Computed properties of CuHg2AlTe4 (Pmn21)

The starting structure is a calculated one from the Alexandria database (agm004786600).

Method
The geometry is from r2SCAN (our DFT code, 500 eV cutoff) under symmetry constraints. Values from PBEsol (our DFT code), the machine-learned potential PET-OMat-S and the hybrid HSE06 (our DFT code) follow a separate relaxation.

Computing times, on virtual CPUs of a shared AMD EPYC server
Method | k-points | One run
r2SCAN (our DFT code) | 3×3×3 | 61 s on 2 CPUs
r2SCAN (GPAW) | 3×3×3 | not given
PBEsol (our DFT code) | 3×3×3 | 66 s on 1 CPU
LAK (VASP) | 3×3×3 | not given
HSE06 (our DFT code) | 2×2×2 | 2.1 min on 2 CPUs
PET-OMat-S | n/a | under 1 s on 1 CPU
One run is the wall time to compute the 16-atom cell from scratch, at fixed geometry with those k-points, plus any analysis of its bands, orbitals and charges, which differs between methods. Semilocal runs correct the energies, forces and stresses of HSE06 (our DFT code) for a coarse k-mesh, and a single run's time leaves them out.

Structure
data_CuHg2AlTe4
_symmetry_space_group_name_H-M 'Pmn21'
_symmetry_Int_Tables_number 31
_cell_length_a 8.826
_cell_length_b 7.712
_cell_length_c 7.328
_cell_angle_alpha 90
_cell_angle_beta 90
_cell_angle_gamma 90
loop_
_atom_site_label
_atom_site_fract_x
_atom_site_fract_y
_atom_site_fract_z
Al1 0 0.8332 0.4996
Cu1 0 0.1565 0.0001
Te1 0 0.1447 0.6467
Te2 0 0.8514 0.1399
Te3 0.2447 0.3179 0.1048
Hg1 0.2474 0.3288 0.4921

Al has 4 Te at 2.63 to 2.65 Å; Cu has 4 Te at 2.57 to 2.61 Å; Hg has 4 Te at 2.84 to 2.85 Å.

Stability
At 0 K, PBEsol finds no imaginary vibration at the zone centre.

Properties
Property | r2SCAN | PBEsol | PET-OMat-S | HSE06
Formation energy (eV/atom) | −0.302 | −0.206 | −0.248 | −0.388
Bulk modulus (GPa) | n/a | 48 | 40 | n/a
Shear modulus (GPa) | n/a | 18 | 17 | n/a